Relaxed structures: Cs2AgVS4

The amount of Sn in Cs2AgVS4 was varied, by putting it in place of one V atom in cells of 48 and 32 atoms. In each cell the atoms and the lattice relaxed.

Cs2AgVS4 (Fddd), relaxed in PBEsol:
{"group": "Fddd", "origin": 2, "cell": {"a": 5.72, "b": 13.948, "c": 23.969}, "sites": [["Ag", "8b", 0.125, 0.125, 0.625], ["Cs", "16g", 0.125, 0.125, 0.3044], ["S", "32h", 0.0818, 0.2823, 0.4282], ["V", "8a", 0.125, 0.125, 0.125]]}

Cs2AgVS4 (Fddd), relaxed in r2SCAN:
{"group": "Fddd", "origin": 2, "cell": {"a": 5.848, "b": 14.142, "c": 24.487}, "sites": [["Ag", "8b", 0.125, 0.125, 0.625], ["Cs", "16g", 0.125, 0.125, 0.3041], ["S", "32h", 0.0787, 0.2836, 0.4271], ["V", "8a", 0.125, 0.125, 0.125]]}

Cs2AgVS4 (Fddd), relaxed in HSE12s:
{"group": "Fddd", "origin": 2, "cell": {"a": 5.922, "b": 14.208, "c": 24.528}, "sites": [["Ag", "8b", 0.125, 0.125, 0.625], ["Cs", "16g", 0.125, 0.125, 0.3036], ["S", "32h", 0.0731, 0.285, 0.4264], ["V", "8a", 0.125, 0.125, 0.125]]}

Sn substituting for V in Cs2AgVS4 (Fddd), 16.7% Sn, spin-polarized, relaxed in PBEsol:
{"group": "F222", "cell": {"a": 13.856, "b": 17.464, "c": 24.028}, "sites": [["Ag", "4b", 0, 0, 0.5], ["Ag", "4c", 0.25, 0.25, 0.25], ["Ag", "8f", 0, 0.1793, 0], ["Ag", "8i", 0.25, 0.0833, 0.75], ["Cs", "8g", 0, 0, 0.1796], ["Cs", "8h", 0.25, 0.25, 0.5699], ["Cs", "16k", 0.0021, 0.1647, 0.6798], ["Cs", "16k", 0.2448, 0.0803, 0.0707], ["S", "16k", 0.0916, 0.228, 0.4457], ["S", "16k", 0.0947, 0.0943, 0.5527], ["S", "16k", 0.0965, 0.0829, 0.9431], ["S", "16k", 0.157, 0.1521, 0.1975], ["S", "16k", 0.1575, 0.1813, 0.8028], ["S", "16k", 0.1579, 0.0146, 0.303], ["Sn", "4a", 0, 0, 0], ["V", "4d", 0.25, 0.25, 0.75], ["V", "8f", 0, 0.1607, 0.5], ["V", "8i", 0.25, 0.0834, 0.25]]}

Sn substituting for V in Cs2AgVS4 (Fddd), 16.7% Sn, spin-polarized, relaxed in r2SCAN:
{"group": "F222", "cell": {"a": 14.044, "b": 17.851, "c": 24.558}, "sites": [["Ag", "4b", 0, 0, 0.5], ["Ag", "4c", 0.25, 0.25, 0.25], ["Ag", "8f", 0, 0.1794, 0], ["Ag", "8i", 0.25, 0.0833, 0.75], ["Cs", "8g", 0, 0, 0.1793], ["Cs", "8h", 0.25, 0.25, 0.5706], ["Cs", "16k", 0.0024, 0.1646, 0.6796], ["Cs", "16k", 0.2447, 0.0801, 0.0713], ["S", "16k", 0.09, 0.227, 0.4466], ["S", "16k", 0.0938, 0.0952, 0.5514], ["S", "16k", 0.0944, 0.0818, 0.9445], ["S", "16k", 0.1582, 0.151, 0.1985], ["S", "16k", 0.1587, 0.1824, 0.8018], ["S", "16k", 0.1591, 0.0158, 0.302], ["Sn", "4a", 0, 0, 0], ["V", "4d", 0.25, 0.25, 0.75], ["V", "8f", 0, 0.1607, 0.5], ["V", "8i", 0.25, 0.0835, 0.25]]}

Sn substituting for V in Cs2AgVS4 (Fddd), 16.7% Sn, spin-polarized, relaxed in HSE06:
{"group": "F222", "cell": {"a": 14.192, "b": 17.961, "c": 24.693}, "sites": [["Ag", "4b", 0, 0, 0.5], ["Ag", "4c", 0.25, 0.25, 0.25], ["Ag", "8f", 0, 0.1791, 0], ["Ag", "8i", 0.25, 0.0835, 0.75], ["Cs", "8g", 0, 0, 0.1788], ["Cs", "8h", 0.25, 0.25, 0.571], ["Cs", "16k", 0.0035, 0.1637, 0.6798], ["Cs", "16k", 0.2472, 0.0793, 0.0722], ["S", "16k", 0.0868, 0.2259, 0.4464], ["S", "16k", 0.0934, 0.0964, 0.5502], ["S", "16k", 0.0935, 0.081, 0.9454], ["S", "16k", 0.1597, 0.0169, 0.301], ["S", "16k", 0.1601, 0.1838, 0.8013], ["S", "16k", 0.1603, 0.1495, 0.1987], ["Sn", "4a", 0, 0, 0], ["V", "4d", 0.25, 0.25, 0.75], ["V", "8f", 0, 0.1606, 0.5], ["V", "8i", 0.25, 0.0833, 0.25]]}

Sn substituting for V in Cs2AgVS4 (Fddd), 16.7% Sn, spin-polarized, relaxed in HSE12s:
{"group": "F222", "cell": {"a": 14.154, "b": 18.041, "c": 24.565}, "sites": [["Ag", "4b", 0, 0, 0.5], ["Ag", "4c", 0.25, 0.25, 0.25], ["Ag", "8f", 0, 0.1785, 0], ["Ag", "8i", 0.25, 0.0835, 0.75], ["Cs", "8g", 0, 0, 0.1788], ["Cs", "8h", 0.25, 0.25, 0.5707], ["Cs", "16k", 0.0037, 0.1635, 0.68], ["Cs", "16k", 0.2478, 0.079, 0.072], ["S", "16k", 0.0866, 0.2255, 0.4464], ["S", "16k", 0.0933, 0.0971, 0.5502], ["S", "16k", 0.0937, 0.0804, 0.9454], ["S", "16k", 0.1596, 0.0174, 0.3009], ["S", "16k", 0.1602, 0.1844, 0.8013], ["S", "16k", 0.1606, 0.1489, 0.1987], ["Sn", "4a", 0, 0, 0], ["V", "4d", 0.25, 0.25, 0.75], ["V", "8f", 0, 0.1608, 0.5], ["V", "8i", 0.25, 0.0832, 0.25]]}

Sn substituting for V in Cs2AgVS4 (Fddd), 25% Sn, spin-polarized, relaxed in PBEsol:
32
Lattice="-2.9409 -6.9147 0.0007 -8.7846 6.8987 -0.0011 2.931 0.0054 -12.0383" pbc="T T T"
V -0.012 -6.901 -12.026
Ag -5.864 -0.007 -12.024
S -1.23 -5.629 -10.763
S -1.72 -1.288 -10.782
S -4.129 1.271 -10.774
S -4.65 5.632 -10.761
Cs -4.399 -3.465 -10.362
Cs -7.332 3.455 -10.33
Cs -8.795 -0.009 -7.697
Cs -2.928 -0.008 -7.733
S 0.065 -2.054 -7.377
S -5.928 2.057 -7.387
S -3.203 -4.718 -7.323
S -5.598 -2.207 -7.325
V -4.401 -3.462 -6.035
Ag -1.617 -3.393 -6.033
Sn -7.323 3.447 -6.011
Ag -4.244 3.385 -6.035
S -2.598 2.136 -4.75
S -3.265 -2.145 -4.748
S -8.778 2.131 -4.631
S -5.867 4.755 -4.626
Cs -5.971 0.01 -4.322
Cs 0.113 -0.015 -4.311
Cs -4.402 -3.461 -1.71
Cs -7.329 3.442 -1.68
S -7.078 -1.298 -1.256
S -1.198 -1.264 -1.271
S -4.66 1.258 -1.283
S -10.518 1.279 -1.24
V -5.862 -0.016 -0.005
Ag -2.932 -0.003 -0.006

Sn substituting for V in Cs2AgVS4 (Fddd), 25% Sn, spin-polarized, relaxed in r2SCAN:
32
Lattice="-3.0067 -7.0039 0.0004 -8.9876 6.9904 -0.0007 2.9983 0.0042 -12.3057" pbc="T T T"
V -0.01 -6.989 -12.29
Ag -5.998 -0.005 -12.289
S -1.238 -5.719 -11.025
S -1.78 -1.288 -11.049
S -4.199 1.274 -11.044
S -4.779 5.724 -11.023
Cs -4.492 -3.515 -10.592
Cs -7.504 3.506 -10.553
Cs -8.999 -0.006 -7.884
Cs -2.996 -0.008 -7.928
S -3.291 -4.761 -7.456
S -5.709 -2.261 -7.465
S 0.087 -2.109 -7.505
S -6.088 2.117 -7.518
V -4.502 -3.508 -6.168
Ag -1.661 -3.423 -6.166
Ag -4.336 3.413 -6.173
Sn -7.494 3.494 -6.144
S -3.363 -2.186 -4.881
S -2.638 2.179 -4.88
S -8.966 2.199 -4.767
S -6.014 4.778 -4.765
Cs -6.124 0.01 -4.401
Cs 0.131 -0.013 -4.385
Cs -4.501 -3.504 -1.748
Cs -7.497 3.49 -1.722
S -7.221 -1.3 -1.257
S -1.202 -1.261 -1.274
S -4.786 1.254 -1.293
S -10.779 1.287 -1.236
V -5.995 -0.016 -0.009
Ag -2.998 -0.002 -0.008
